Relaxed structures: Pb5SnTe6

In Pb5SnTe6, every Te atom was replaced by S or Se. Each began in the structure of Pb5SnTe6, and the atoms and the lattice relaxed within its symmetry.

Pb5SnTe6 (C2/m), relaxed in PBEsol (GPAW):
{"group": "C2/m", "cell": {"a": 7.843, "b": 13.584, "c": 7.849, "beta": 109.42}, "sites": [["Pb", "2a", 0, 0, 0], ["Pb", "4g", 0, 0.331, 0], ["Pb", "4h", 0, 0.1657, 0.5], ["Sn", "2d", 0, 0.5, 0.5], ["Te", "4i", 0.2449, 0.5, 0.2508], ["Te", "8j", 0.246, 0.3358, 0.7463]]}

Pb5SnTe6 (C2/m), relaxed in LDA (VASP):
{"group": "C2/m", "cell": {"a": 7.796, "b": 13.502, "c": 7.802, "beta": 109.42}, "sites": [["Pb", "2a", 0, 0, 0], ["Pb", "4g", 0, 0.331, 0], ["Pb", "4h", 0, 0.1657, 0.5], ["Sn", "2d", 0, 0.5, 0.5], ["Te", "4i", 0.245, 0.5, 0.2506], ["Te", "8j", 0.2461, 0.3357, 0.7463]]}

Pb5SnTe6 (C2/m), relaxed in WC (SIESTA):
{"group": "C2/m", "cell": {"a": 7.891, "b": 13.666, "c": 7.895, "beta": 109.43}, "sites": [["Pb", "2a", 0, 0, 0], ["Pb", "4g", 0, 0.3307, 0], ["Pb", "4h", 0, 0.1655, 0.5], ["Sn", "2d", 0, 0.5, 0.5], ["Te", "4i", 0.2447, 0.5, 0.2504], ["Te", "8j", 0.246, 0.3358, 0.7463]]}

Pb5SnS6 (C2/m), relaxed in HSE06 (VASP):
{"group": "C2/m", "cell": {"a": 7.278, "b": 12.607, "c": 7.278, "beta": 109.47}, "sites": [["Pb", "2a", 0, 0, 0], ["Pb", "4g", 0, 0.3332, 0], ["Pb", "4h", 0, 0.1669, 0.5], ["S", "4i", 0.2455, 0.5, 0.2511], ["S", "8j", 0.2463, 0.3357, 0.7466], ["Sn", "2d", 0, 0.5, 0.5]]}

Pb5SnS6 (C2/m), relaxed in PBEsol (GPAW):
{"group": "C2/m", "cell": {"a": 7.187, "b": 12.446, "c": 7.179, "beta": 109.5}, "sites": [["Pb", "2a", 0, 0, 0], ["Pb", "4g", 0, 0.3323, 0], ["Pb", "4h", 0, 0.1665, 0.5], ["S", "4i", 0.2446, 0.5, 0.2514], ["S", "8j", 0.2457, 0.3363, 0.746], ["Sn", "2d", 0, 0.5, 0.5]]}

Pb5SnS6 (C2/m), relaxed in LDA (VASP):
{"group": "C2/m", "cell": {"a": 7.138, "b": 12.358, "c": 7.13, "beta": 109.49}, "sites": [["Pb", "2a", 0, 0, 0], ["Pb", "4g", 0, 0.332, 0], ["Pb", "4h", 0, 0.1664, 0.5], ["S", "4i", 0.2446, 0.5, 0.2513], ["S", "8j", 0.2457, 0.3363, 0.746], ["Sn", "2d", 0, 0.5, 0.5]]}

Pb5SnS6 (C2/m), relaxed in WC (SIESTA):
{"group": "C2/m", "cell": {"a": 7.235, "b": 12.521, "c": 7.23, "beta": 109.46}, "sites": [["Pb", "2a", 0, 0, 0], ["Pb", "4g", 0, 0.3324, 0], ["Pb", "4h", 0, 0.1664, 0.5], ["S", "4i", 0.2456, 0.5, 0.2517], ["S", "8j", 0.2463, 0.3358, 0.7466], ["Sn", "2d", 0, 0.5, 0.5]]}

Pb5SnSe6 (C2/m), relaxed in HSE06 (VASP):
{"group": "C2/m", "cell": {"a": 7.526, "b": 13.04, "c": 7.527, "beta": 109.48}, "sites": [["Pb", "2a", 0, 0, 0], ["Pb", "4g", 0, 0.3325, 0], ["Pb", "4h", 0, 0.1666, 0.5], ["Se", "4i", 0.2458, 0.5, 0.2514], ["Se", "8j", 0.2466, 0.3356, 0.7468], ["Sn", "2d", 0, 0.5, 0.5]]}

Pb5SnSe6 (C2/m), relaxed in r2SCAN (VASP):
{"group": "C2/m", "cell": {"a": 7.541, "b": 13.055, "c": 7.538, "beta": 109.46}, "sites": [["Pb", "2a", 0, 0, 0], ["Pb", "4g", 0, 0.3324, 0], ["Pb", "4h", 0, 0.1664, 0.5], ["Se", "4i", 0.2457, 0.5, 0.2515], ["Se", "8j", 0.2465, 0.3357, 0.7468], ["Sn", "2d", 0, 0.5, 0.5]]}

Pb5SnSe6 (C2/m), relaxed in LDA (VASP):
{"group": "C2/m", "cell": {"a": 7.381, "b": 12.778, "c": 7.376, "beta": 109.47}, "sites": [["Pb", "2a", 0, 0, 0], ["Pb", "4g", 0, 0.3315, 0], ["Pb", "4h", 0, 0.1661, 0.5], ["Se", "4i", 0.2448, 0.5, 0.2511], ["Se", "8j", 0.2459, 0.336, 0.7462], ["Sn", "2d", 0, 0.5, 0.5]]}

Pb5SnSe6 (C2/m), relaxed in WC (SIESTA):
{"group": "C2/m", "cell": {"a": 7.489, "b": 12.965, "c": 7.487, "beta": 109.47}, "sites": [["Pb", "2a", 0, 0, 0], ["Pb", "4g", 0, 0.332, 0], ["Pb", "4h", 0, 0.1662, 0.5], ["Se", "4i", 0.2458, 0.5, 0.2513], ["Se", "8j", 0.2465, 0.3356, 0.7468], ["Sn", "2d", 0, 0.5, 0.5]]}
